Relaxed structures: Sn8Si7C

In Sn8Si7C, every Sn atom was replaced by Ge or Pb. Each began in the structure of Sn8Si7C, and the atoms and the lattice relaxed within its symmetry.

Ge8Si7C (R3m), relaxed in PBEsol (VASP):
{"group": "R3m", "cell": {"a": 3.848, "c": 75.491}, "sites": [["C", "3a", 0, 0, 0.1566], ["Ge", "3a", 0, 0, 0.0324], ["Ge", "3a", 0, 0, 0.183], ["Ge", "3a", 0, 0, 0.2803], ["Ge", "3a", 0, 0, 0.3128], ["Ge", "3a", 0, 0, 0.4084], ["Ge", "3a", 0, 0, 0.5591], ["Ge", "3a", 0, 0, 0.8157], ["Ge", "3a", 0, 0, 0.9045], ["Si", "3a", 0, 0, 0.0642], ["Si", "3a", 0, 0, 0.4403], ["Si", "3a", 0, 0, 0.5276], ["Si", "3a", 0, 0, 0.6571], ["Si", "3a", 0, 0, 0.6881], ["Si", "3a", 0, 0, 0.7838], ["Si", "3a", 0, 0, 0.9361]]}

Pb8Si7C (R3m), unstable to distortion according to a learned potential, relaxed in PBEsol (VASP):
{"group": "R3m", "cell": {"a": 4.247, "c": 86.174}, "sites": [["C", "3a", 0, 0, 0.153], ["Pb", "3a", 0, 0, 0.0339], ["Pb", "3a", 0, 0, 0.1796], ["Pb", "3a", 0, 0, 0.2824], ["Pb", "3a", 0, 0, 0.3173], ["Pb", "3a", 0, 0, 0.4093], ["Pb", "3a", 0, 0, 0.5551], ["Pb", "3a", 0, 0, 0.8128], ["Pb", "3a", 0, 0, 0.9069], ["Si", "3a", 0, 0, 0.0648], ["Si", "3a", 0, 0, 0.4406], ["Si", "3a", 0, 0, 0.5245], ["Si", "3a", 0, 0, 0.6621], ["Si", "3a", 0, 0, 0.689], ["Si", "3a", 0, 0, 0.7811], ["Si", "3a", 0, 0, 0.9376]]}

Pb8Si7C (R3m), held on the lattice of Sn8Si7C, relaxed in r2SCAN (VASP):
{"group": "R3m", "cell": {"a": 4.168, "c": 82.288}, "sites": [["C", "3a", 0, 0, 0.8475], ["Pb", "3a", 0, 0, 0.0931], ["Pb", "3a", 0, 0, 0.1873], ["Pb", "3a", 0, 0, 0.4445], ["Pb", "3a", 0, 0, 0.5908], ["Pb", "3a", 0, 0, 0.6826], ["Pb", "3a", 0, 0, 0.7175], ["Pb", "3a", 0, 0, 0.8201], ["Pb", "3a", 0, 0, 0.9664], ["Si", "3a", 0, 0, 0.0621], ["Si", "3a", 0, 0, 0.2193], ["Si", "3a", 0, 0, 0.3108], ["Si", "3a", 0, 0, 0.3384], ["Si", "3a", 0, 0, 0.4755], ["Si", "3a", 0, 0, 0.5591], ["Si", "3a", 0, 0, 0.9351]]}

Pb8Si7C (R3m), held on the lattice of Sn8Si7C, relaxed in PBEsol (VASP):
{"group": "R3m", "cell": {"a": 4.15, "c": 82.101}, "sites": [["C", "3a", 0, 0, 0.8481], ["Pb", "3a", 0, 0, 0.0932], ["Pb", "3a", 0, 0, 0.1877], ["Pb", "3a", 0, 0, 0.445], ["Pb", "3a", 0, 0, 0.5902], ["Pb", "3a", 0, 0, 0.6825], ["Pb", "3a", 0, 0, 0.7174], ["Pb", "3a", 0, 0, 0.8207], ["Pb", "3a", 0, 0, 0.9659], ["Si", "3a", 0, 0, 0.0621], ["Si", "3a", 0, 0, 0.2197], ["Si", "3a", 0, 0, 0.3104], ["Si", "3a", 0, 0, 0.338], ["Si", "3a", 0, 0, 0.4759], ["Si", "3a", 0, 0, 0.5585], ["Si", "3a", 0, 0, 0.9345]]}
